Computed properties of Hf5P4 (I4/m)

Hf5P4 was modelled from Hf5Bi4 (I4/m) by replacing Bi by P.

How was it computed?
We optimised the atoms and lattice with plane-wave r2SCAN in our DFT code, keeping the symmetry. We then ran the hybrid HSE06 (our DFT code) on the result. For comparison we relaxed it with PBEsol (our DFT code) and the machine-learned potential PET-OMAD-S.

Computing times, on virtual CPUs of a shared AMD EPYC server
Method | k-points | One run
r2SCAN (our DFT code) | 8×8×8 | 1.8 min on 1 CPU
r2SCAN (VASP) | 8×8×8 | not given
PBEsol (our DFT code) | 8×8×8 | 71 s on 1 CPU
HSE06 (our DFT code) | 8×8×8 | 46 s on 16 CPUs
HSE12s (our DFT code) | 8×8×8 | 98 s on 16 CPUs
PET-OMAD-S | n/a | under 1 s on 1 CPU
One run is the wall time to compute the 9-atom cell from scratch, at fixed geometry with those k-points, plus any analysis of its bands, orbitals and charges, which differs between methods.

The formation energy's elemental references include orthorhombic P. HSE06 tends to make a metal's bands too wide and its moments too large, so a GGA is often nearer to measurement. The density of states is a broadened average over interpolated bands, and can be 20% or more from the value at the Fermi level itself.

Where are the atoms?
The crystal is tetragonal (I4/m). Its primitive cell in extended XYZ format, in Å:
9
Lattice="0 0 3.5727 -5.1275 5.1275 1.7864 -5.1275 -5.1275 -1.7864" pbc="T T T"
Hf 0 0 0
Hf -2.228 -1.136 1.786
Hf -8.027 1.136 1.786
Hf -3.992 2.899 3.573
Hf -6.263 -2.899 0
P -4.313 -2.623 1.786
P -5.942 2.623 1.786
P -2.505 0.815 3.573
P -7.751 -0.815 0

What does the calculation predict?
Formation energy (eV/atom): r2SCAN gives −1.078, PBEsol gives −1.013, PET-OMAD-S gives −1.013
Volume per atom (Å³): r2SCAN gives 20.87, PBEsol gives 20.42, PET-OMAD-S gives 20.42
Bulk modulus (GPa): PET-OMAD-S gives 114
Density of states at E_F (states/eV per atom): r2SCAN gives 0.51, HSE06 gives 0.41, PBEsol gives 0.52

It has no band gap in r2SCAN, and the states at the Fermi level are mainly Hf d. It has none in HSE06 or HSE12s either.

What is known of its stability?
At 0 K, PET-OMAD-S finds no imaginary vibration in a supercell of 18 atoms.